Relaxed structures: HfTi3As2P2

In HfTi3As2P2, one P atom in 8 (next to 6 Ti) was replaced by C or Se. All runs used one cell of 32 atoms, in which the atoms and the lattice relaxed.

HfTi3As2P2 (P3m1), relaxed in PBEsol:
{"group": "P3m1", "cell": {"a": 3.557, "c": 11.969}, "sites": [["As", "1a", 0, 0, 0.3656], ["As", "1b", "1/3", "2/3", 0.8522], ["Hf", "1a", 0, 0, 0.0001], ["P", "1c", "2/3", "1/3", 0.1233], ["P", "1c", "2/3", "1/3", 0.6091], ["Ti", "1a", 0, 0, 0.7172], ["Ti", "1b", "1/3", "2/3", 0.2296], ["Ti", "1b", "1/3", "2/3", 0.5014]]}

HfTi3As2P2 (P3m1), relaxed in r2SCAN+SOC:
{"group": "P3m1", "cell": {"a": 3.599, "c": 12.03}, "sites": [["As", "1a", 0, 0, 0.6346], ["As", "1b", "1/3", "2/3", 0.1467], ["Hf", "1a", 0, 0, 0.0002], ["P", "1c", "2/3", "1/3", 0.3906], ["P", "1c", "2/3", "1/3", 0.8778], ["Ti", "1a", 0, 0, 0.2822], ["Ti", "1b", "1/3", "2/3", 0.4989], ["Ti", "1b", "1/3", "2/3", 0.7705]]}

HfTi3As2P2 (P3m1), relaxed in HSE06:
{"group": "P3m1", "cell": {"a": 3.573, "c": 11.999}, "sites": [["As", "1a", 0, 0, 0.3658], ["As", "1b", "1/3", "2/3", 0.8515], ["Hf", "1a", 0, 0, 0.0001], ["P", "1c", "2/3", "1/3", 0.1239], ["P", "1c", "2/3", "1/3", 0.6089], ["Ti", "1a", 0, 0, 0.7166], ["Ti", "1b", "1/3", "2/3", 0.2298], ["Ti", "1b", "1/3", "2/3", 0.5017]]}

HfTi3As2P2 (P3m1), relaxed in HSE12:
{"group": "P3m1", "cell": {"a": 3.567, "c": 11.979}, "sites": [["As", "1a", 0, 0, 0.6341], ["As", "1b", "1/3", "2/3", 0.1488], ["Hf", "1a", 0, 0, 0.9999], ["P", "1c", "2/3", "1/3", 0.3911], ["P", "1c", "2/3", "1/3", 0.8758], ["Ti", "1a", 0, 0, 0.2836], ["Ti", "1b", "1/3", "2/3", 0.4982], ["Ti", "1b", "1/3", "2/3", 0.77]]}

C substituting for P (next to 6 Ti) in HfTi3As2P2 (P3m1), 1 in 8, relaxed in r2SCAN:
{"group": "P3m1", "cell": {"a": 7.142, "c": 11.985}, "sites": [["As", "1b", "1/3", "2/3", 0.1536], ["As", "1c", "2/3", "1/3", 0.6278], ["As", "3d", 0.1659, 0.3318, 0.6337], ["As", "3d", 0.3325, 0.1662, 0.1481], ["C", "1a", 0, 0, 0.3902], ["Hf", "1c", "2/3", "1/3", 0.0016], ["Hf", "3d", 0.1685, 0.337, 0.0025], ["P", "1a", 0, 0, 0.8773], ["P", "3d", 0, 0.5, 0.3907], ["P", "3d", 0, 0.5, 0.8776], ["Ti", "1b", "1/3", "2/3", 0.4978], ["Ti", "1b", "1/3", "2/3", 0.7691], ["Ti", "1c", "2/3", "1/3", 0.2836], ["Ti", "3d", 0.15, 0.3001, 0.2891], ["Ti", "3d", 0.2998, 0.1499, 0.4921], ["Ti", "3d", 0.3386, 0.1693, 0.7681]]}

C substituting for P (next to 6 Ti) in HfTi3As2P2 (P3m1), 1 in 8, relaxed in PBEsol:
{"group": "P3m1", "cell": {"a": 7.058, "c": 11.922}, "sites": [["As", "1b", "1/3", "2/3", 0.1558], ["As", "1c", "2/3", "1/3", 0.6261], ["As", "3d", 0.1661, 0.3322, 0.6336], ["As", "3d", 0.3328, 0.1664, 0.1489], ["C", "1a", 0, 0, 0.3904], ["Hf", "1c", "2/3", "1/3", 0.0012], ["Hf", "3d", 0.1683, 0.3367, 0.0021], ["P", "1a", 0, 0, 0.8762], ["P", "3d", 0.0001, 0.5001, 0.8768], ["P", "3d", 0.5, 0, 0.391], ["Ti", "1b", "1/3", "2/3", 0.4976], ["Ti", "1b", "1/3", "2/3", 0.769], ["Ti", "1c", "2/3", "1/3", 0.2841], ["Ti", "3d", 0.1503, 0.3006, 0.2897], ["Ti", "3d", 0.3002, 0.1501, 0.4918], ["Ti", "3d", 0.3385, 0.1692, 0.7681]]}

C substituting for P (next to 6 Ti) in HfTi3As2P2 (P3m1), 1 in 8, relaxed in r2SCAN+SOC:
{"group": "P3m1", "cell": {"a": 7.141, "c": 11.984}, "sites": [["As", "1b", "1/3", "2/3", 0.1535], ["As", "1c", "2/3", "1/3", 0.6279], ["As", "3d", 0.1659, 0.3317, 0.6337], ["As", "3d", 0.3324, 0.1662, 0.148], ["C", "1a", 0, 0, 0.3902], ["Hf", "1c", "2/3", "1/3", 0.0015], ["Hf", "3d", 0.1685, 0.337, 0.0025], ["P", "1a", 0, 0, 0.8774], ["P", "3d", 0, 0.5, 0.3907], ["P", "3d", 0, 0.5, 0.8777], ["Ti", "1b", "1/3", "2/3", 0.4977], ["Ti", "1b", "1/3", "2/3", 0.7692], ["Ti", "1c", "2/3", "1/3", 0.2835], ["Ti", "3d", 0.15, 0.3001, 0.2891], ["Ti", "3d", 0.2999, 0.1499, 0.492], ["Ti", "3d", 0.3386, 0.1693, 0.7681]]}

C substituting for P (next to 6 Ti) in HfTi3As2P2 (P3m1), 1 in 8, relaxed in HSE06:
{"group": "P3m1", "cell": {"a": 7.096, "c": 11.946}, "sites": [["As", "1b", "1/3", "2/3", 0.1555], ["As", "1c", "2/3", "1/3", 0.6271], ["As", "3d", 0.166, 0.3319, 0.6335], ["As", "3d", 0.3327, 0.1664, 0.1495], ["C", "1a", 0, 0, 0.3904], ["Hf", "1c", "2/3", "1/3", 0.0011], ["Hf", "3d", 0.1686, 0.3371, 0.0023], ["P", "1a", 0, 0, 0.8756], ["P", "3d", 0.0002, 0.5001, 0.8761], ["P", "3d", 0.5, 0.0001, 0.3912], ["Ti", "1b", "1/3", "2/3", 0.4977], ["Ti", "1b", "1/3", "2/3", 0.7689], ["Ti", "1c", "2/3", "1/3", 0.2842], ["Ti", "3d", 0.1493, 0.2987, 0.29], ["Ti", "3d", 0.298, 0.149, 0.4916], ["Ti", "3d", 0.3391, 0.1696, 0.7676]]}

C substituting for P (next to 6 Ti) in HfTi3As2P2 (P3m1), 1 in 8, relaxed in HSE12:
{"group": "P3m1", "cell": {"a": 7.086, "c": 11.923}, "sites": [["As", "1b", "1/3", "2/3", 0.1557], ["As", "1c", "2/3", "1/3", 0.6272], ["As", "3d", 0.166, 0.3319, 0.6335], ["As", "3d", 0.3328, 0.1664, 0.1497], ["C", "1a", 0, 0, 0.3904], ["Hf", "1c", "2/3", "1/3", 0.001], ["Hf", "3d", 0.1686, 0.3372, 0.0024], ["P", "1a", 0, 0, 0.8753], ["P", "3d", 0.0002, 0.5001, 0.8759], ["P", "3d", 0.5, 0.0001, 0.3913], ["Ti", "1b", "1/3", "2/3", 0.4978], ["Ti", "1b", "1/3", "2/3", 0.7688], ["Ti", "1c", "2/3", "1/3", 0.2842], ["Ti", "3d", 0.1491, 0.2982, 0.2902], ["Ti", "3d", 0.2975, 0.1487, 0.4916], ["Ti", "3d", 0.3393, 0.1696, 0.7674]]}

Se substituting for P (next to 6 Ti) in HfTi3As2P2 (P3m1), 1 in 8, relaxed in r2SCAN:
{"group": "P3m1", "cell": {"a": 7.232, "c": 12.024}, "sites": [["As", "1b", "1/3", "2/3", 0.1427], ["As", "1c", "2/3", "1/3", 0.6386], ["As", "3d", 0.1667, 0.3334, 0.6345], ["As", "3d", 0.3333, 0.1666, 0.1468], ["Hf", "1c", "2/3", "1/3", 0.0001], ["Hf", "3d", 0.1657, 0.3313, 0.9993], ["P", "1a", 0, 0, 0.8779], ["P", "3d", 0, 0.5, 0.3907], ["P", "3d", 0.5, 0.0001, 0.8777], ["Se", "1a", 0, 0, 0.3902], ["Ti", "1b", "1/3", "2/3", 0.4993], ["Ti", "1b", "1/3", "2/3", 0.7707], ["Ti", "1c", "2/3", "1/3", 0.2819], ["Ti", "3d", 0.1756, 0.3512, 0.2803], ["Ti", "3d", 0.3303, 0.1651, 0.7714], ["Ti", "3d", 0.3504, 0.1752, 0.501]]}

Se substituting for P (next to 6 Ti) in HfTi3As2P2 (P3m1), 1 in 8, relaxed in PBEsol:
{"group": "P3m1", "cell": {"a": 7.147, "c": 11.954}, "sites": [["As", "1b", "1/3", "2/3", 0.1436], ["As", "1c", "2/3", "1/3", 0.6385], ["As", "3d", 0.1667, 0.3333, 0.6343], ["As", "3d", 0.3331, 0.1666, 0.1478], ["Hf", "1c", "2/3", "1/3", 0.9998], ["Hf", "3d", 0.1658, 0.3317, 0.999], ["P", "1a", 0, 0, 0.8769], ["P", "3d", 0, 0.5, 0.3909], ["P", "3d", 0.5001, 0.0001, 0.8767], ["Se", "1a", 0, 0, 0.3906], ["Ti", "1b", "1/3", "2/3", 0.4989], ["Ti", "1b", "1/3", "2/3", 0.7707], ["Ti", "1c", "2/3", "1/3", 0.2826], ["Ti", "3d", 0.1746, 0.3493, 0.281], ["Ti", "3d", 0.3308, 0.1654, 0.7713], ["Ti", "3d", 0.3487, 0.1744, 0.5006]]}

Se substituting for P (next to 6 Ti) in HfTi3As2P2 (P3m1), 1 in 8, relaxed in r2SCAN+SOC:
{"group": "P3m1", "cell": {"a": 7.231, "c": 12.022}, "sites": [["As", "1b", "1/3", "2/3", 0.1426], ["As", "1c", "2/3", "1/3", 0.6386], ["As", "3d", 0.1667, 0.3334, 0.6346], ["As", "3d", 0.3333, 0.1666, 0.1467], ["Hf", "1c", "2/3", "1/3", 0.0001], ["Hf", "3d", 0.1657, 0.3313, 0.9993], ["P", "1a", 0, 0, 0.878], ["P", "3d", 0, 0.5, 0.3907], ["P", "3d", 0.5, 0.0001, 0.8779], ["Se", "1a", 0, 0, 0.3901], ["Ti", "1b", "1/3", "2/3", 0.4993], ["Ti", "1b", "1/3", "2/3", 0.7707], ["Ti", "1c", "2/3", "1/3", 0.2818], ["Ti", "3d", 0.1756, 0.3512, 0.2802], ["Ti", "3d", 0.3304, 0.1652, 0.7715], ["Ti", "3d", 0.3504, 0.1752, 0.501]]}

Se substituting for P (next to 6 Ti) in HfTi3As2P2 (P3m1), 1 in 8, relaxed in HSE06:
{"group": "P3m1", "cell": {"a": 7.184, "c": 11.978}, "sites": [["As", "1b", "1/3", "2/3", 0.1443], ["As", "1c", "2/3", "1/3", 0.6384], ["As", "3d", 0.1667, 0.3335, 0.6341], ["As", "3d", 0.3332, 0.1666, 0.1485], ["Hf", "1c", "2/3", "1/3", 0.9997], ["Hf", "3d", 0.1657, 0.3314, 0.9988], ["P", "1a", 0, 0, 0.8764], ["P", "3d", 0.0001, 0.5001, 0.391], ["P", "3d", 0.5001, 0.0002, 0.8761], ["Se", "1a", 0, 0, 0.3909], ["Ti", "1b", "1/3", "2/3", 0.4986], ["Ti", "1b", "1/3", "2/3", 0.7705], ["Ti", "1c", "2/3", "1/3", 0.283], ["Ti", "3d", 0.1752, 0.3505, 0.2816], ["Ti", "3d", 0.3302, 0.1651, 0.7712], ["Ti", "3d", 0.3505, 0.1753, 0.5001]]}

Se substituting for P (next to 6 Ti) in HfTi3As2P2 (P3m1), 1 in 8, relaxed in HSE12:
{"group": "P3m1", "cell": {"a": 7.173, "c": 11.951}, "sites": [["As", "1b", "1/3", "2/3", 0.1445], ["As", "1c", "2/3", "1/3", 0.6384], ["As", "3d", 0.1668, 0.3335, 0.634], ["As", "3d", 0.3331, 0.1666, 0.1488], ["Hf", "1c", "2/3", "1/3", 0.9997], ["Hf", "3d", 0.1657, 0.3314, 0.9988], ["P", "1a", 0, 0, 0.8761], ["P", "3d", 0.0002, 0.5001, 0.3911], ["P", "3d", 0.5001, 0.0002, 0.8758], ["Se", "1a", 0, 0, 0.3911], ["Ti", "1b", "1/3", "2/3", 0.4985], ["Ti", "1b", "1/3", "2/3", 0.7704], ["Ti", "1c", "2/3", "1/3", 0.2832], ["Ti", "3d", 0.1753, 0.3506, 0.2818], ["Ti", "3d", 0.33, 0.165, 0.7711], ["Ti", "3d", 0.3509, 0.1754, 0.5]]}
